Relaxed structures: SnMoTeO8

In SnMoTeO8, every Mo atom was replaced by Se or Re. Each began in the structure of SnMoTeO8, and the atoms and the lattice relaxed within its symmetry.

SnTeSeO8 (P3m1), held on the lattice of SnMoTeO8, relaxed in PBE+D3(BJ) (VASP):
{"group": "P3m1", "cell": {"a": 5.795, "c": 6.197}, "sites": [["O", "1b", "1/3", "2/3", 0.5829], ["O", "1c", "2/3", "1/3", 0.451], ["O", "3d", 0.1611, 0.3223, 0.1898], ["O", "3d", 0.3469, 0.1734, 0.8003], ["Se", "1c", "2/3", "1/3", 0.7132], ["Sn", "1a", 0, 0, 0.9892], ["Te", "1b", "1/3", "2/3", 0.2935]]}
